Relaxed structures: Ga3AlAs3Sb

In Ga3AlAs3Sb, every As atom was replaced by N or P. Each began in the structure of Ga3AlAs3Sb, and the atoms and the lattice relaxed within its symmetry.

Ga3AlAs3Sb (R3m), relaxed in HISS (our DFT code):
{"group": "R3m", "cell": {"a": 4.074, "c": 39.967}, "sites": [["Al", "3a", 0, 0, 0.2539], ["As", "3a", 0, 0, 0.435], ["As", "3a", 0, 0, 0.6876], ["As", "3a", 0, 0, 0.9399], ["Ga", "3a", 0, 0, 0.0013], ["Ga", "3a", 0, 0, 0.4959], ["Ga", "3a", 0, 0, 0.7488], ["Sb", "3a", 0, 0, 0.1875]]}

Ga3AlN3Sb (R3m), unstable to distortion according to a learned potential, relaxed in r2SCAN (our DFT code):
{"group": "R3m", "cell": {"a": 3.149, "c": 42.456}, "sites": [["Al", "3a", 0, 0, 0.7223], ["Ga", "3a", 0, 0, 0.267], ["Ga", "3a", 0, 0, 0.5382], ["Ga", "3a", 0, 0, 0.9952], ["N", "3a", 0, 0, 0.0417], ["N", "3a", 0, 0, 0.3132], ["N", "3a", 0, 0, 0.5853], ["Sb", "3a", 0, 0, 0.787]]}

Ga3AlN3Sb (R3m), unstable to distortion according to a learned potential, relaxed in PBEsol (our DFT code):
{"group": "R3m", "cell": {"a": 3.146, "c": 41.075}, "sites": [["Al", "3a", 0, 0, 0.2754], ["Ga", "3a", 0, 0, 0.0046], ["Ga", "3a", 0, 0, 0.466], ["Ga", "3a", 0, 0, 0.7349], ["N", "3a", 0, 0, 0.4171], ["N", "3a", 0, 0, 0.6871], ["N", "3a", 0, 0, 0.9565], ["Sb", "3a", 0, 0, 0.2083]]}

Ga3AlN3Sb (R3m), unstable to distortion according to a learned potential, relaxed in HISS (our DFT code):
{"group": "R3m", "cell": {"a": 3.126, "c": 42.092}, "sites": [["Al", "3a", 0, 0, 0.7225], ["Ga", "3a", 0, 0, 0.267], ["Ga", "3a", 0, 0, 0.538], ["Ga", "3a", 0, 0, 0.9952], ["N", "3a", 0, 0, 0.0417], ["N", "3a", 0, 0, 0.3131], ["N", "3a", 0, 0, 0.5851], ["Sb", "3a", 0, 0, 0.7873]]}

Ga3AlN3Sb (R3m), unstable to distortion according to a learned potential, relaxed in HSE06 (our DFT code):
{"group": "R3m", "cell": {"a": 3.143, "c": 41.609}, "sites": [["Al", "3a", 0, 0, 0.7238], ["Ga", "3a", 0, 0, 0.2659], ["Ga", "3a", 0, 0, 0.5356], ["Ga", "3a", 0, 0, 0.9954], ["N", "3a", 0, 0, 0.0428], ["N", "3a", 0, 0, 0.313], ["N", "3a", 0, 0, 0.5838], ["Sb", "3a", 0, 0, 0.7898]]}

Ga3AlP3Sb (R3m), relaxed in r2SCAN (our DFT code):
{"group": "R3m", "cell": {"a": 3.977, "c": 39.125}, "sites": [["Al", "3a", 0, 0, 0.7442], ["Ga", "3a", 0, 0, 0.2518], ["Ga", "3a", 0, 0, 0.5063], ["Ga", "3a", 0, 0, 0.998], ["P", "3a", 0, 0, 0.0588], ["P", "3a", 0, 0, 0.3124], ["P", "3a", 0, 0, 0.5663], ["Sb", "3a", 0, 0, 0.8122]]}

Ga3AlP3Sb (R3m), relaxed in PBEsol (our DFT code):
{"group": "R3m", "cell": {"a": 3.968, "c": 38.999}, "sites": [["Al", "3a", 0, 0, 0.7439], ["Ga", "3a", 0, 0, 0.2519], ["Ga", "3a", 0, 0, 0.5067], ["Ga", "3a", 0, 0, 0.9977], ["P", "3a", 0, 0, 0.0586], ["P", "3a", 0, 0, 0.3125], ["P", "3a", 0, 0, 0.5666], ["Sb", "3a", 0, 0, 0.812]]}

Ga3AlP3Sb (R3m), relaxed in LDA (VASP):
{"group": "R3m", "cell": {"a": 3.941, "c": 38.727}, "sites": [["Al", "3a", 0, 0, 0.2561], ["Ga", "3a", 0, 0, 0.0024], ["Ga", "3a", 0, 0, 0.4932], ["Ga", "3a", 0, 0, 0.7481], ["P", "3a", 0, 0, 0.4334], ["P", "3a", 0, 0, 0.6876], ["P", "3a", 0, 0, 0.9415], ["Sb", "3a", 0, 0, 0.1878]]}

Ga3AlP3Sb (R3m), relaxed in GAM (VASP):
{"group": "R3m", "cell": {"a": 4.022, "c": 39.606}, "sites": [["Al", "3a", 0, 0, 0.7438], ["Ga", "3a", 0, 0, 0.2519], ["Ga", "3a", 0, 0, 0.5063], ["Ga", "3a", 0, 0, 0.9985], ["P", "3a", 0, 0, 0.0592], ["P", "3a", 0, 0, 0.3125], ["P", "3a", 0, 0, 0.5662], ["Sb", "3a", 0, 0, 0.8117]]}

Ga3AlP3Sb (R3m), relaxed in HISS (our DFT code):
{"group": "R3m", "cell": {"a": 3.959, "c": 38.948}, "sites": [["Al", "3a", 0, 0, 0.2557], ["Ga", "3a", 0, 0, 0.002], ["Ga", "3a", 0, 0, 0.4937], ["Ga", "3a", 0, 0, 0.7482], ["P", "3a", 0, 0, 0.4338], ["P", "3a", 0, 0, 0.6877], ["P", "3a", 0, 0, 0.9412], ["Sb", "3a", 0, 0, 0.1878]]}

Ga3AlP3Sb (R3m), relaxed in HSE06 (our DFT code):
{"group": "R3m", "cell": {"a": 3.982, "c": 39.174}, "sites": [["Al", "3a", 0, 0, 0.7443], ["Ga", "3a", 0, 0, 0.2518], ["Ga", "3a", 0, 0, 0.5062], ["Ga", "3a", 0, 0, 0.9981], ["P", "3a", 0, 0, 0.0589], ["P", "3a", 0, 0, 0.3124], ["P", "3a", 0, 0, 0.5662], ["Sb", "3a", 0, 0, 0.812]]}

Ga3AlP3Sb (R3m), held on the lattice of Ga3AlAs3Sb, relaxed in r2SCAN (our DFT code):
{"group": "R3m", "cell": {"a": 4.095, "c": 40.149}, "sites": [["Al", "3a", 0, 0, 0.2557], ["Ga", "3a", 0, 0, 0.0019], ["Ga", "3a", 0, 0, 0.4939], ["Ga", "3a", 0, 0, 0.7482], ["P", "3a", 0, 0, 0.434], ["P", "3a", 0, 0, 0.6878], ["P", "3a", 0, 0, 0.9412], ["Sb", "3a", 0, 0, 0.1873]]}

Ga3AlP3Sb (R3m), held on the lattice of Ga3AlAs3Sb, relaxed in PBEsol (our DFT code):
{"group": "R3m", "cell": {"a": 4.088, "c": 40.076}, "sites": [["Al", "3a", 0, 0, 0.2561], ["Ga", "3a", 0, 0, 0.0023], ["Ga", "3a", 0, 0, 0.4934], ["Ga", "3a", 0, 0, 0.748], ["P", "3a", 0, 0, 0.4337], ["P", "3a", 0, 0, 0.6876], ["P", "3a", 0, 0, 0.9414], ["Sb", "3a", 0, 0, 0.1875]]}

Ga3AlP3Sb (R3m), held on the lattice of Ga3AlAs3Sb, relaxed in HISS (our DFT code):
{"group": "R3m", "cell": {"a": 4.075, "c": 39.968}, "sites": [["Al", "3a", 0, 0, 0.7444], ["Ga", "3a", 0, 0, 0.2518], ["Ga", "3a", 0, 0, 0.506], ["Ga", "3a", 0, 0, 0.9981], ["P", "3a", 0, 0, 0.0587], ["P", "3a", 0, 0, 0.3122], ["P", "3a", 0, 0, 0.566], ["Sb", "3a", 0, 0, 0.8127]]}

Ga3AlP3Sb (R3m), held on the lattice of Ga3AlAs3Sb, relaxed in HSE06 (our DFT code):
{"group": "R3m", "cell": {"a": 4.101, "c": 40.222}, "sites": [["Al", "3a", 0, 0, 0.7444], ["Ga", "3a", 0, 0, 0.2518], ["Ga", "3a", 0, 0, 0.5059], ["Ga", "3a", 0, 0, 0.9982], ["P", "3a", 0, 0, 0.0589], ["P", "3a", 0, 0, 0.3123], ["P", "3a", 0, 0, 0.5659], ["Sb", "3a", 0, 0, 0.8126]]}
